Relaxed structures: TiMoNH

Films of TiMoNH with (11-20) faces were cut to different thicknesses. Each has the bulk's composition, and bare surfaces. The in-plane lattice was held at the bulk's, and all atoms relaxed.

The (11-20) surface of TiMoNH (R3m), 4.4 Å film, relaxed in PBE (VASP):
12
Lattice="5.2409 0 0 -1.6675 4.8411 0 0 0 15.9562" pbc="T T F"
N 0.883 1.223 6.497
Ti 2.431 0.133 6.558
H 2.857 3.578 6.555
Mo -0.684 2.329 6.716
H 3.359 1.071 7.978
Ti 1.809 2.508 7.978
N 0.048 3.757 7.978
Mo 3.463 4.764 7.978
Mo -0.684 2.329 9.24
Ti 2.431 0.133 9.398
H 2.857 3.578 9.401
N 0.883 1.223 9.459

The (11-20) surface of TiMoNH (R3m), 5.9 Å film, relaxed in PBE (VASP):
16
Lattice="5.2409 0 0 -1.6675 4.8411 0 0 0 17.4342" pbc="T T F"
Ti 2.445 0.096 6.534
N 0.88 1.209 6.498
H 2.853 3.608 6.605
Mo -0.697 2.339 6.686
H 3.428 1.159 7.94
Ti 1.792 2.451 7.953
N 0.069 3.702 7.972
Mo 3.525 4.8 7.993
Mo 4.358 2.379 9.442
Ti 2.625 0.031 9.482
N 0.902 1.281 9.462
H 2.594 3.579 9.494
Mo -1.531 4.759 10.748
H 3.686 1.188 10.829
Ti 1.611 2.517 10.901
N 0.047 3.63 10.937

The (11-20) surface of TiMoNH (R3m), 7.4 Å film, relaxed in PBE (VASP):
20
Lattice="5.2409 0 0 -1.6675 4.8411 0 0 0 18.9123" pbc="T T F"
Ti 2.434 0.09 6.529
N 0.878 1.199 6.453
H 2.866 3.605 6.607
Mo -0.696 2.333 6.677
H 3.398 1.139 7.908
Ti 1.809 2.414 7.905
N 0.067 3.675 7.981
Mo 3.539 4.83 8.013
Ti 2.591 0.063 9.456
N 0.908 1.271 9.456
Mo -0.826 2.434 9.456
H 2.684 3.653 9.456
N 0.067 3.675 10.931
Mo 3.539 4.83 10.899
H 3.398 1.139 11.004
Ti 1.809 2.414 11.007
Mo -0.696 2.333 12.236
H 2.866 3.605 12.305
Ti 2.434 0.09 12.383
N 0.878 1.199 12.459

The (11-20) surface of TiMoNH (R3m), 8.9 Å film, relaxed in PBE (VASP):
24
Lattice="5.2409 0 0 -1.6675 4.8411 0 0 0 20.3904" pbc="T T F"
Ti 2.441 0.089 6.515
N 0.883 1.197 6.464
H 2.868 3.595 6.6
Mo -0.696 2.336 6.676
H 3.397 1.156 7.89
Ti 1.806 2.421 7.924
N 0.067 3.674 7.972
Mo 3.539 4.826 7.999
Ti 2.612 0.04 9.429
H 2.656 3.637 9.437
N 0.909 1.237 9.471
Mo -0.83 2.42 9.472
N 0.076 3.657 10.92
Mo -1.664 4.84 10.919
H 3.49 1.216 10.953
Ti 1.778 2.461 10.961
N 0.901 1.254 12.418
Mo 4.373 2.405 12.392
Ti 2.64 0 12.466
H 2.564 3.576 12.5
Mo -1.53 4.757 13.715
H 3.702 1.174 13.791
Ti 1.608 2.51 13.876
N 0.05 3.617 13.926
